Relaxed structures: Ta3Bi2S6

In Ta3Bi2S6, one Bi atom in 8 was replaced by Fe or Mo. All runs used one cell of 44 atoms, in which the atoms and the lattice relaxed.

Ta3Bi2S6 (P63/mcm), relaxed in HSE06:
{"group": "P6_3/mcm", "cell": {"a": 5.714, "c": 17.412}, "sites": [["Bi", "4d", "1/3", "2/3", 0], ["S", "4e", 0, 0, 0.1587], ["S", "8h", "1/3", "2/3", 0.1617], ["Ta", "6g", 0, 0.3271, 0.25]]}

Ta3Bi2S6 (P63/mcm), relaxed in HSE12:
{"group": "P6_3/mcm", "cell": {"a": 5.704, "c": 17.383}, "sites": [["Bi", "4d", "1/3", "2/3", 0], ["S", "4e", 0, 0, 0.1586], ["S", "8h", "1/3", "2/3", 0.1615], ["Ta", "6g", 0, 0.3272, 0.25]]}

Fe substituting for Bi in Ta3Bi2S6 (P63/mcm), 1 in 8, spin-polarized, relaxed in r2SCAN:
{"group": "C2", "cell": {"a": 5.742, "b": 9.981, "c": 33.835, "beta": 90.1}, "sites": [["Bi", "2a", 0, 0.8244, 0], ["Bi", "2b", 0, 0.3303, 0.5], ["Bi", "2b", 0, 0.6636, 0.5], ["Bi", "4c", 0.0016, 0.6634, 0.2428], ["Bi", "4c", 0.0019, 0.3302, 0.2428], ["Fe", "2a", 0, 0.327, 0], ["S", "4c", 0.0013, 0.9969, 0.3242], ["S", "4c", 0.0014, 0.6635, 0.3261], ["S", "4c", 0.0014, 0.3302, 0.326], ["S", "4c", 0.0016, 0.3295, 0.1586], ["S", "4c", 0.002, 0.3295, 0.0671], ["S", "4c", 0.0023, 0.3301, 0.4165], ["S", "4c", 0.0024, 0.6636, 0.4165], ["S", "4c", 0.0024, 0.9969, 0.4183], ["S", "4c", 0.0029, 0.663, 0.1589], ["S", "4c", 0.0031, 0.996, 0.1601], ["S", "4c", 0.0044, 0.9973, 0.0668], ["S", "4c", 0.0044, 0.6622, 0.0676], ["Ta", "4c", 0.1619, 0.8314, 0.8863], ["Ta", "4c", 0.1629, 0.1608, 0.8866], ["Ta", "4c", 0.1647, 0.8338, 0.3712], ["Ta", "4c", 0.1648, 0.1599, 0.3712], ["Ta", "4c", 0.1684, 0.4965, 0.8866], ["Ta", "4c", 0.1754, 0.4968, 0.3713]]}

Fe substituting for Bi in Ta3Bi2S6 (P63/mcm), 1 in 8, spin-polarized, relaxed in PBEsol:
{"group": "C2", "cell": {"a": 5.663, "b": 9.864, "c": 33.624, "beta": 90.0}, "sites": [["Bi", "2a", 0, 0.3373, 0], ["Bi", "2a", 0, 0.6703, 0], ["Bi", "2b", 0, 0.1758, 0.5], ["Bi", "4c", 0.0027, 0.3376, 0.2574], ["Bi", "4c", 0.0029, 0.6706, 0.2574], ["Fe", "2b", 0, 0.6741, 0.5], ["S", "4c", 0.0021, 0.0039, 0.1765], ["S", "4c", 0.0021, 0.3372, 0.1745], ["S", "4c", 0.0022, 0.0039, 0.0812], ["S", "4c", 0.0022, 0.6706, 0.0832], ["S", "4c", 0.0022, 0.3371, 0.0832], ["S", "4c", 0.0022, 0.6706, 0.1745], ["S", "4c", 0.0039, 0.6713, 0.3412], ["S", "4c", 0.0047, 0.3381, 0.341], ["S", "4c", 0.0049, 0.0045, 0.3397], ["S", "4c", 0.0063, 0.6713, 0.4341], ["S", "4c", 0.007, 0.3393, 0.433], ["S", "4c", 0.0071, 0.003, 0.4338], ["Ta", "4c", 0.1593, 0.1695, 0.6133], ["Ta", "4c", 0.1604, 0.8395, 0.6131], ["Ta", "4c", 0.1649, 0.8407, 0.1289], ["Ta", "4c", 0.165, 0.1671, 0.1289], ["Ta", "4c", 0.1659, 0.5048, 0.613], ["Ta", "4c", 0.1752, 0.5039, 0.1289]]}

Fe substituting for Bi in Ta3Bi2S6 (P63/mcm), 1 in 8, spin-polarized, relaxed in HSE12 (doubtful):
{"group": "C2", "cell": {"a": 5.715, "b": 9.918, "c": 33.683, "beta": 90.0}, "sites": [["Bi", "2a", 0, 0.3294, 0], ["Bi", "2a", 0, 0.6626, 0], ["Bi", "2b", 0, 0.8241, 0.5], ["Bi", "4c", 0.0012, 0.6625, 0.7429], ["Bi", "4c", 0.0015, 0.3294, 0.7428], ["Fe", "2b", 0, 0.3267, 0.5], ["S", "4c", 0.0008, 0.3288, 0.6591], ["S", "4c", 0.0014, 0.6626, 0.826], ["S", "4c", 0.0014, 0.996, 0.8243], ["S", "4c", 0.0014, 0.3293, 0.9167], ["S", "4c", 0.0014, 0.6627, 0.9167], ["S", "4c", 0.0015, 0.3293, 0.826], ["S", "4c", 0.0015, 0.996, 0.9184], ["S", "4c", 0.0018, 0.3288, 0.5678], ["S", "4c", 0.0026, 0.9951, 0.6604], ["S", "4c", 0.0026, 0.6625, 0.6593], ["S", "4c", 0.0049, 0.9961, 0.5669], ["S", "4c", 0.0049, 0.6618, 0.5675], ["Ta", "4c", 0.1621, 0.8305, 0.3861], ["Ta", "4c", 0.1632, 0.1599, 0.3863], ["Ta", "4c", 0.1645, 0.1592, 0.8713], ["Ta", "4c", 0.1646, 0.8328, 0.8713], ["Ta", "4c", 0.1685, 0.4961, 0.3863], ["Ta", "4c", 0.1749, 0.496, 0.8713]]}

Mo substituting for Bi in Ta3Bi2S6 (P63/mcm), 1 in 8, spin-polarized, relaxed in r2SCAN:
{"group": "P312", "cell": {"a": 5.74, "c": 34.502}, "sites": [["Bi", "1d", "1/3", "2/3", 0.5], ["Bi", "1e", "2/3", "1/3", 0], ["Bi", "1f", "2/3", "1/3", 0.5], ["Bi", "2h", "1/3", "2/3", 0.2475], ["Bi", "2i", "2/3", "1/3", 0.2471], ["Mo", "1c", "1/3", "2/3", 0], ["S", "2g", 0, 0, 0.0748], ["S", "2g", 0, 0, 0.1672], ["S", "2g", 0, 0, 0.3275], ["S", "2g", 0, 0, 0.4198], ["S", "2h", "1/3", "2/3", 0.074], ["S", "2h", "1/3", "2/3", 0.1652], ["S", "2h", "1/3", "2/3", 0.3292], ["S", "2h", "1/3", "2/3", 0.4182], ["S", "2i", "2/3", "1/3", 0.0784], ["S", "2i", "2/3", "1/3", 0.1654], ["S", "2i", "2/3", "1/3", 0.3292], ["S", "2i", "2/3", "1/3", 0.4181], ["Ta", "6l", 0, 0.3264, 0.6264], ["Ta", "6l", 0.0031, 0.3277, 0.121]]}

Mo substituting for Bi in Ta3Bi2S6 (P63/mcm), 1 in 8, spin-polarized, relaxed in PBEsol:
{"group": "P312", "cell": {"a": 5.664, "c": 34.27}, "sites": [["Bi", "1d", "1/3", "2/3", 0.5], ["Bi", "1e", "2/3", "1/3", 0], ["Bi", "1f", "2/3", "1/3", 0.5], ["Bi", "2h", "1/3", "2/3", 0.247], ["Bi", "2i", "2/3", "1/3", 0.2466], ["Mo", "1c", "1/3", "2/3", 0], ["S", "2g", 0, 0, 0.0736], ["S", "2g", 0, 0, 0.1672], ["S", "2g", 0, 0, 0.3267], ["S", "2g", 0, 0, 0.4202], ["S", "2h", "1/3", "2/3", 0.0725], ["S", "2h", "1/3", "2/3", 0.1652], ["S", "2h", "1/3", "2/3", 0.3286], ["S", "2h", "1/3", "2/3", 0.4184], ["S", "2i", "2/3", "1/3", 0.0777], ["S", "2i", "2/3", "1/3", 0.1652], ["S", "2i", "2/3", "1/3", 0.3285], ["S", "2i", "2/3", "1/3", 0.4184], ["Ta", "6l", 0.0039, 0.3283, 0.1204], ["Ta", "6l", 0.3268, 0, 0.6266]]}

Mo substituting for Bi in Ta3Bi2S6 (P63/mcm), 1 in 8, spin-polarized, relaxed in HSE06:
{"group": "P312", "cell": {"a": 5.713, "c": 34.423}, "sites": [["Bi", "1d", "1/3", "2/3", 0.5], ["Bi", "1e", "2/3", "1/3", 0], ["Bi", "1f", "2/3", "1/3", 0.5], ["Bi", "2h", "1/3", "2/3", 0.2476], ["Bi", "2i", "2/3", "1/3", 0.2472], ["Mo", "1c", "1/3", "2/3", 0], ["S", "2g", 0, 0, 0.0749], ["S", "2g", 0, 0, 0.1673], ["S", "2g", 0, 0, 0.3275], ["S", "2g", 0, 0, 0.4199], ["S", "2h", "1/3", "2/3", 0.0741], ["S", "2h", "1/3", "2/3", 0.1655], ["S", "2h", "1/3", "2/3", 0.3292], ["S", "2h", "1/3", "2/3", 0.4183], ["S", "2i", "2/3", "1/3", 0.0783], ["S", "2i", "2/3", "1/3", 0.1656], ["S", "2i", "2/3", "1/3", 0.3291], ["S", "2i", "2/3", "1/3", 0.4183], ["Ta", "6l", 0, 0.3268, 0.6263], ["Ta", "6l", 0.003, 0.3282, 0.1211]]}

Mo substituting for Bi in Ta3Bi2S6 (P63/mcm), 1 in 8, spin-polarized, relaxed in HSE12 (doubtful):
{"group": "P312", "cell": {"a": 5.711, "c": 34.337}, "sites": [["Bi", "1d", "1/3", "2/3", 0.5], ["Bi", "1e", "2/3", "1/3", 0], ["Bi", "1f", "2/3", "1/3", 0.5], ["Bi", "2h", "1/3", "2/3", 0.2477], ["Bi", "2i", "2/3", "1/3", 0.2473], ["Mo", "1c", "1/3", "2/3", 0], ["S", "2g", 0, 0, 0.075], ["S", "2g", 0, 0, 0.1674], ["S", "2g", 0, 0, 0.3275], ["S", "2g", 0, 0, 0.4199], ["S", "2h", "1/3", "2/3", 0.0743], ["S", "2h", "1/3", "2/3", 0.1656], ["S", "2h", "1/3", "2/3", 0.3292], ["S", "2h", "1/3", "2/3", 0.4183], ["S", "2i", "2/3", "1/3", 0.0784], ["S", "2i", "2/3", "1/3", 0.1657], ["S", "2i", "2/3", "1/3", 0.3291], ["S", "2i", "2/3", "1/3", 0.4183], ["Ta", "6l", 0.0031, 0.3278, 0.1212], ["Ta", "6l", 0.3266, 0, 0.6263]]}
